Relaxed structures: SnO2

Films of SnO2 with (110) faces were cut to different thicknesses. Each has the bulk's composition, and bare surfaces. The in-plane lattice was held at the bulk's, and all atoms relaxed.

SnO2 (I-42d), relaxed in PBE (VASP):
{"group": "I-42d", "cell": {"a": 5.835, "c": 8.135}, "sites": [["O", "8d", 0.1454, 0.25, 0.125], ["Sn", "4a", 0, 0, 0]]}

The (110) surface of SnO2 (I-42d), 6.2 Å film, relaxed in PBE (VASP):
9
Lattice="5.7946 0 0 -0.0826 5.794 0 0 0 17.99" pbc="T T F"
O 4.764 1.503 7.749
O 2.708 4.499 7.693
O 1.987 1.875 8.533
Sn 3.789 3.116 8.602
Sn 3.122 0.228 8.995
Sn 0.206 0.936 9.388
O 4.702 4.911 9.457
O 4.373 1.888 10.241
O 1.522 5.669 10.297

The (110) surface of SnO2 (I-42d), 8.3 Å film, relaxed in PBE (VASP):
12
Lattice="5.7946 0 0 -0.0826 5.794 0 0 0 20.0531" pbc="T T F"
O 3.465 1.678 7.745
O 3.213 4.568 7.748
Sn 2.776 0.304 8.933
Sn 3.944 3.215 8.941
O 5.58 2.364 9.732
O 1.054 5.253 9.724
O 2.683 2.364 10.321
O 3.952 5.253 10.329
Sn 5.673 0.304 11.12
Sn 1.047 3.215 11.112
O 0.568 1.678 12.308
O 0.316 4.568 12.305

The (110) surface of SnO2 (I-42d), 10.3 Å film, relaxed in PBE (VASP):
15
Lattice="5.7946 0 0 -0.0826 5.794 0 0 0 22.1162" pbc="T T F"
O 2.344 5.5 7.579
O 3.898 2.572 8.535
Sn 2.568 4.028 8.894
Sn 2.631 1.089 9.025
O 1.356 2.562 9.549
O 3.951 5.447 9.792
O 1.395 5.427 10.117
Sn 5.473 5.552 11.058
O 5.407 1.472 12
O 5.39 4.029 12.324
O 2.542 1.393 12.568
Sn 1.052 2.646 13.091
Sn 3.991 2.625 13.222
O 2.516 3.934 13.581
O 5.466 2.422 14.537
